Relaxed structures: Ta2AlC

In Ta2AlC, one Ta atom in 16 was replaced by Ca, Cd or Pb. All runs used one cell of 32 atoms, in which the atoms and the lattice relaxed.

Ca substituting for Ta in Ta2AlC (P63/mmc), 1 in 16, relaxed in r2SCAN:
{"group": "P3m1", "cell": {"a": 6.195, "c": 14.017}, "sites": [["Al", "1a", 0, 0, 0.2492], ["Al", "1c", "2/3", "1/3", 0.7476], ["Al", "3d", 0.0062, 0.5031, 0.249], ["Al", "3d", 0.1763, 0.3525, 0.7554], ["C", "1b", "1/3", "2/3", 0.0013], ["C", "1b", "1/3", "2/3", 0.498], ["C", "3d", 0.3327, 0.1663, 0.0015], ["C", "3d", 0.3421, 0.1711, 0.4956], ["Ca", "1a", 0, 0, 0.6027], ["Ta", "1a", 0, 0, 0.9095], ["Ta", "1c", "2/3", "1/3", 0.0923], ["Ta", "1c", "2/3", "1/3", 0.4022], ["Ta", "3d", 0.1659, 0.3318, 0.4093], ["Ta", "3d", 0.1664, 0.3327, 0.0904], ["Ta", "3d", 0.501, 0.0019, 0.9138], ["Ta", "3d", 0.503, 0.0059, 0.584]]}

Ca substituting for Ta in Ta2AlC (P63/mmc), 1 in 16, relaxed in PBEsol:
{"group": "P3m1", "cell": {"a": 6.175, "c": 13.946}, "sites": [["Al", "1a", 0, 0, 0.249], ["Al", "1c", "2/3", "1/3", 0.7478], ["Al", "3d", 0.0048, 0.5024, 0.2489], ["Al", "3d", 0.1754, 0.3509, 0.7552], ["C", "1b", "1/3", "2/3", 0.0014], ["C", "1b", "1/3", "2/3", 0.498], ["C", "3d", 0.3326, 0.1663, 0.0014], ["C", "3d", 0.3411, 0.1705, 0.496], ["Ca", "1a", 0, 0, 0.6021], ["Ta", "1a", 0, 0, 0.9103], ["Ta", "1c", "2/3", "1/3", 0.0915], ["Ta", "1c", "2/3", "1/3", 0.4032], ["Ta", "3d", 0.1659, 0.3319, 0.4095], ["Ta", "3d", 0.1664, 0.3329, 0.09], ["Ta", "3d", 0.5008, 0.0016, 0.9139], ["Ta", "3d", 0.5025, 0.0051, 0.5839]]}

Ca substituting for Ta in Ta2AlC (P63/mmc), 1 in 16, relaxed in HSE06:
{"group": "P3m1", "cell": {"a": 6.19, "c": 13.988}, "sites": [["Al", "1a", 0, 0, 0.249], ["Al", "1c", "2/3", "1/3", 0.7477], ["Al", "3d", 0.0057, 0.5028, 0.2489], ["Al", "3d", 0.1754, 0.3509, 0.7556], ["C", "1b", "1/3", "2/3", 0.0013], ["C", "1b", "1/3", "2/3", 0.4979], ["C", "3d", 0.3328, 0.1664, 0.0015], ["C", "3d", 0.3419, 0.171, 0.4958], ["Ca", "1a", 0, 0, 0.6025], ["Ta", "1a", 0, 0, 0.9101], ["Ta", "1c", "2/3", "1/3", 0.0918], ["Ta", "1c", "2/3", "1/3", 0.4024], ["Ta", "3d", 0.1659, 0.3318, 0.4096], ["Ta", "3d", 0.1664, 0.3327, 0.09], ["Ta", "3d", 0.5009, 0.0019, 0.9141], ["Ta", "3d", 0.503, 0.0061, 0.5836]]}

Cd substituting for Ta in Ta2AlC (P63/mmc), 1 in 16, relaxed in r2SCAN:
{"group": "P3m1", "cell": {"a": 6.164, "c": 14.043}, "sites": [["Al", "1a", 0, 0, 0.2487], ["Al", "1c", "2/3", "1/3", 0.7474], ["Al", "3d", 0.0057, 0.5028, 0.2487], ["Al", "3d", 0.176, 0.352, 0.7547], ["C", "1b", "1/3", "2/3", 0.0005], ["C", "1b", "1/3", "2/3", 0.4979], ["C", "3d", 0.3333, 0.1666, 0.0009], ["C", "3d", 0.3385, 0.1693, 0.4957], ["Cd", "1a", 0, 0, 0.6195], ["Ta", "1a", 0, 0, 0.91], ["Ta", "1c", "2/3", "1/3", 0.0915], ["Ta", "1c", "2/3", "1/3", 0.4015], ["Ta", "3d", 0.1657, 0.3314, 0.4091], ["Ta", "3d", 0.1665, 0.3331, 0.0898], ["Ta", "3d", 0.501, 0.0021, 0.9123], ["Ta", "3d", 0.5038, 0.0076, 0.5832]]}

Cd substituting for Ta in Ta2AlC (P63/mmc), 1 in 16, relaxed in PBEsol:
{"group": "P3m1", "cell": {"a": 6.143, "c": 13.977}, "sites": [["Al", "1a", 0, 0, 0.2485], ["Al", "1c", "2/3", "1/3", 0.7476], ["Al", "3d", 0.0043, 0.5022, 0.2486], ["Al", "3d", 0.1753, 0.3506, 0.7547], ["C", "1b", "1/3", "2/3", 0.0005], ["C", "1b", "1/3", "2/3", 0.4976], ["C", "3d", 0.3332, 0.1666, 0.0008], ["C", "3d", 0.3375, 0.1687, 0.496], ["Cd", "1a", 0, 0, 0.6182], ["Ta", "1a", 0, 0, 0.9108], ["Ta", "1c", "2/3", "1/3", 0.0908], ["Ta", "1c", "2/3", "1/3", 0.4026], ["Ta", "3d", 0.1658, 0.3316, 0.4092], ["Ta", "3d", 0.1666, 0.3332, 0.0895], ["Ta", "3d", 0.5009, 0.0019, 0.9125], ["Ta", "3d", 0.5033, 0.0066, 0.5832]]}

Cd substituting for Ta in Ta2AlC (P63/mmc), 1 in 16, relaxed in HSE06:
{"group": "P3m1", "cell": {"a": 6.162, "c": 14.009}, "sites": [["Al", "1a", 0, 0, 0.2485], ["Al", "1c", "2/3", "1/3", 0.7474], ["Al", "3d", 0.0054, 0.5027, 0.2487], ["Al", "3d", 0.1753, 0.3505, 0.7551], ["C", "1b", "1/3", "2/3", 0.0005], ["C", "1b", "1/3", "2/3", 0.4978], ["C", "3d", 0.3334, 0.1667, 0.0009], ["C", "3d", 0.3387, 0.1693, 0.4958], ["Cd", "1a", 0, 0, 0.6177], ["Ta", "1a", 0, 0, 0.9107], ["Ta", "1c", "2/3", "1/3", 0.0911], ["Ta", "1c", "2/3", "1/3", 0.4016], ["Ta", "3d", 0.1658, 0.3316, 0.4094], ["Ta", "3d", 0.1665, 0.3331, 0.0895], ["Ta", "3d", 0.501, 0.0021, 0.9128], ["Ta", "3d", 0.5038, 0.0075, 0.5827]]}

Pb substituting for Ta in Ta2AlC (P63/mmc), 1 in 16, relaxed in r2SCAN:
{"group": "P3m1", "cell": {"a": 6.179, "c": 14.166}, "sites": [["Al", "1a", 0, 0, 0.2477], ["Al", "1c", "2/3", "1/3", 0.7481], ["Al", "3d", 0.0069, 0.5035, 0.2471], ["Al", "3d", 0.1859, 0.3718, 0.7615], ["C", "1b", "1/3", "2/3", 0.0019], ["C", "1b", "1/3", "2/3", 0.4953], ["C", "3d", 0.3316, 0.1658, 0.0021], ["C", "3d", 0.34, 0.17, 0.491], ["Pb", "1a", 0, 0, 0.6337], ["Ta", "1a", 0, 0, 0.9094], ["Ta", "1c", "2/3", "1/3", 0.0916], ["Ta", "1c", "2/3", "1/3", 0.3972], ["Ta", "3d", 0.1659, 0.3318, 0.4063], ["Ta", "3d", 0.1662, 0.3324, 0.0896], ["Ta", "3d", 0.5017, 0.0034, 0.9153], ["Ta", "3d", 0.505, 0.01, 0.5788]]}

Pb substituting for Ta in Ta2AlC (P63/mmc), 1 in 16, relaxed in PBEsol:
{"group": "P3m1", "cell": {"a": 6.158, "c": 14.094}, "sites": [["Al", "1a", 0, 0, 0.2476], ["Al", "1c", "2/3", "1/3", 0.7479], ["Al", "3d", 0.0054, 0.5027, 0.2472], ["Al", "3d", 0.1847, 0.3694, 0.7613], ["C", "1b", "1/3", "2/3", 0.0018], ["C", "1b", "1/3", "2/3", 0.495], ["C", "3d", 0.3315, 0.1658, 0.0021], ["C", "3d", 0.3387, 0.1693, 0.4915], ["Pb", "1a", 0, 0, 0.6304], ["Ta", "1a", 0, 0, 0.9103], ["Ta", "1c", "2/3", "1/3", 0.0909], ["Ta", "1c", "2/3", "1/3", 0.3986], ["Ta", "3d", 0.166, 0.3319, 0.4064], ["Ta", "3d", 0.1663, 0.3326, 0.0894], ["Ta", "3d", 0.5016, 0.0033, 0.9155], ["Ta", "3d", 0.5043, 0.0087, 0.579]]}

Pb substituting for Ta in Ta2AlC (P63/mmc), 1 in 16, relaxed in HSE06:
{"group": "P3m1", "cell": {"a": 6.173, "c": 14.136}, "sites": [["Al", "1a", 0, 0, 0.2476], ["Al", "1c", "2/3", "1/3", 0.7481], ["Al", "3d", 0.0067, 0.5033, 0.247], ["Al", "3d", 0.185, 0.37, 0.7619], ["C", "1b", "1/3", "2/3", 0.002], ["C", "1b", "1/3", "2/3", 0.4949], ["C", "3d", 0.3318, 0.1659, 0.0021], ["C", "3d", 0.34, 0.17, 0.4912], ["Pb", "1a", 0, 0, 0.6322], ["Ta", "1a", 0, 0, 0.9103], ["Ta", "1c", "2/3", "1/3", 0.0911], ["Ta", "1c", "2/3", "1/3", 0.3972], ["Ta", "3d", 0.1659, 0.3319, 0.4065], ["Ta", "3d", 0.1662, 0.3323, 0.0893], ["Ta", "3d", 0.5016, 0.0033, 0.9158], ["Ta", "3d", 0.5048, 0.0096, 0.5783]]}
